Relaxed structures: Ta3B2

Films of Ta3B2 with (101) faces were cut to different thicknesses. Each has the bulk's composition, and bare surfaces. The in-plane lattice was held at the bulk's, and all atoms relaxed.

The (101) surface of Ta3B2 (P4/mbm), 4.3 Å film, relaxed in r2SCAN:
15
Lattice="6.1827 0 0 0 7.002 0 0 0 16.91" pbc="T T F"
Ta 5.024 1.013 6.726
B 2.388 4.882 7.002
Ta 0.04 5.529 7.04
B 3.79 5.988 7.312
Ta 1.146 2.996 7.576
Ta 4.179 3.676 7.836
B 0.611 0.624 8.112
Ta 3.091 1.192 8.455
B 5.571 1.761 8.798
Ta 2.004 5.71 9.074
Ta 5.037 6.39 9.334
B 2.393 3.398 9.598
Ta 6.142 3.857 9.87
B 3.795 4.504 9.908
Ta 1.158 1.371 10.184

The (101) surface of Ta3B2 (P4/mbm), 4.3 Å film, relaxed in PBEsol:
15
Lattice="6.1559 0 0 0 6.9695 0 0 0 16.91" pbc="T T F"
Ta 5.004 0.999 6.733
B 2.379 4.864 7.003
Ta 0.041 5.501 7.048
B 3.769 5.964 7.331
Ta 1.146 2.98 7.575
Ta 4.164 3.66 7.84
B 0.612 0.618 8.118
Ta 3.078 1.187 8.455
B 5.544 1.756 8.792
Ta 1.992 5.683 9.07
Ta 5.01 6.362 9.335
B 2.387 3.379 9.579
Ta 6.115 3.842 9.862
B 3.777 4.478 9.907
Ta 1.152 1.374 10.177

The (101) surface of Ta3B2 (P4/mbm), 5.8 Å film, relaxed in r2SCAN:
20
Lattice="6.1827 0 0 0 7.002 0 0 0 18.3532" pbc="T T F"
Ta 5.072 1.04 6.682
B 2.422 4.894 6.909
Ta 0.097 5.549 6.981
B 3.805 5.99 7.282
Ta 1.13 3.026 7.564
Ta 4.133 3.725 7.957
B 0.634 0.655 8.144
Ta 3.077 1.174 8.392
B 5.487 1.802 8.786
Ta 1.965 5.719 9.041
Ta 5.057 6.398 9.312
B 2.395 3.313 9.567
Ta 6.168 3.942 9.961
B 3.725 4.46 10.21
Ta 1.042 1.39 10.396
Ta 4.221 2.09 10.789
B 0.714 6.127 11.071
B 5.514 0.221 11.444
Ta 3.189 6.569 11.372
Ta 1.981 4.075 11.671

The (101) surface of Ta3B2 (P4/mbm), 5.8 Å film, relaxed in PBEsol:
20
Lattice="6.1559 0 0 0 6.9695 0 0 0 18.3532" pbc="T T F"
Ta 5.056 1.021 6.693
B 2.41 4.869 6.92
Ta 0.09 5.519 6.988
B 3.784 5.968 7.302
Ta 1.123 3.008 7.573
Ta 4.12 3.709 7.966
B 0.634 0.647 8.152
Ta 3.063 1.171 8.396
B 5.463 1.795 8.786
Ta 1.958 5.693 9.04
Ta 5.036 6.368 9.313
B 2.386 3.297 9.567
Ta 6.141 3.921 9.957
B 3.712 4.445 10.202
Ta 1.042 1.383 10.388
Ta 4.201 2.084 10.78
B 0.706 6.093 11.051
B 5.488 0.223 11.433
Ta 3.168 6.542 11.365
Ta 1.978 4.071 11.66

The (101) surface of Ta3B2 (P4/mbm), 7.2 Å film, relaxed in r2SCAN:
25
Lattice="6.1827 0 0 0 7.002 0 0 0 19.7963" pbc="T T F"
Ta 5.076 0.989 6.672
B 2.461 4.887 6.91
Ta 0.107 5.538 7.007
B 3.863 5.994 7.278
Ta 1.158 3.038 7.581
Ta 4.158 3.724 7.941
B 0.622 0.628 8.117
Ta 3.067 1.157 8.361
B 5.504 1.797 8.765
Ta 2.003 5.701 9.023
Ta 5.062 6.45 9.404
B 2.407 3.339 9.596
Ta 0 3.923 9.898
B 3.775 4.508 10.201
Ta 1.121 1.397 10.392
Ta 4.18 2.146 10.773
B 0.679 6.05 11.032
Ta 3.116 6.69 11.435
B 5.561 0.217 11.679
Ta 2.024 4.123 11.855
Ta 5.025 4.809 12.215
B 2.32 1.853 12.518
Ta 6.076 2.309 12.79
B 3.722 2.96 12.886
Ta 1.107 6.858 13.124

The (101) surface of Ta3B2 (P4/mbm), 7.2 Å film, relaxed in PBEsol:
25
Lattice="6.1559 0 0 0 6.9695 0 0 0 19.7963" pbc="T T F"
Ta 5.055 0.975 6.688
B 2.447 4.866 6.926
Ta 0.099 5.508 7.018
B 3.841 5.968 7.306
Ta 1.15 3.021 7.592
Ta 4.143 3.706 7.955
B 0.62 0.621 8.131
Ta 3.053 1.154 8.366
B 5.481 1.79 8.769
Ta 1.993 5.676 9.028
Ta 5.038 6.42 9.407
B 2.398 3.324 9.596
Ta 0 3.905 9.898
B 3.758 4.487 10.2
Ta 1.118 1.391 10.389
Ta 4.162 2.134 10.768
B 0.675 6.02 11.028
Ta 3.103 6.657 11.43
B 5.535 0.221 11.666
Ta 2.013 4.104 11.841
Ta 5.006 4.79 12.205
B 2.315 1.842 12.491
Ta 6.057 2.303 12.778
B 3.709 2.945 12.87
Ta 1.101 6.835 13.109

The (101) surface of Ta3B2 (P4/mbm), 8.7 Å film, relaxed in r2SCAN:
30
Lattice="6.1827 0 0 0 7.002 0 0 0 21.2395" pbc="T T F"
Ta 5.063 1.004 6.668
B 2.435 4.903 6.909
Ta 0.088 5.556 7.005
B 3.841 6 7.281
Ta 1.149 3.03 7.56
Ta 4.148 3.725 7.942
B 0.62 0.643 8.125
Ta 3.06 1.161 8.366
B 5.486 1.801 8.77
Ta 1.991 5.699 9.03
Ta 5.066 6.45 9.391
B 2.414 3.316 9.565
Ta 6.179 3.928 9.868
B 3.755 4.498 10.19
Ta 1.077 1.4 10.405
Ta 4.169 2.177 10.834
B 0.663 6.08 11.049
Ta 3.088 6.65 11.372
B 5.505 0.261 11.674
Ta 1.974 4.129 11.848
Ta 5.082 4.879 12.21
B 2.394 1.775 12.47
Ta 6.152 2.416 12.873
B 3.711 2.934 13.114
Ta 1.056 6.854 13.297
Ta 4.24 0.546 13.68
B 0.749 4.578 13.959
Ta 3.179 5.022 14.235
B 5.527 5.676 14.33
Ta 1.972 2.573 14.572

The (101) surface of Ta3B2 (P4/mbm), 8.7 Å film, relaxed in PBEsol:
30
Lattice="6.1559 0 0 0 6.9695 0 0 0 21.2395" pbc="T T F"
Ta 5.044 0.99 6.688
B 2.424 4.878 6.928
Ta 0.082 5.527 7.021
B 3.82 5.975 7.313
Ta 1.143 3.01 7.573
Ta 4.133 3.707 7.958
B 0.621 0.635 8.141
Ta 3.046 1.157 8.378
B 5.463 1.793 8.778
Ta 1.982 5.675 9.037
Ta 5.044 6.42 9.399
B 2.403 3.3 9.571
Ta 6.152 3.909 9.869
B 3.738 4.479 10.192
Ta 1.074 1.394 10.408
Ta 4.152 2.166 10.831
B 0.66 6.05 11.047
Ta 3.074 6.62 11.37
B 5.48 0.26 11.668
Ta 1.966 4.109 11.841
Ta 5.06 4.854 12.202
B 2.385 1.767 12.462
Ta 6.124 2.403 12.861
B 3.699 2.925 13.099
Ta 1.055 6.823 13.282
Ta 4.221 0.55 13.666
B 0.742 4.555 13.926
Ta 3.16 5.002 14.219
B 5.502 5.651 14.311
Ta 1.967 2.57 14.552
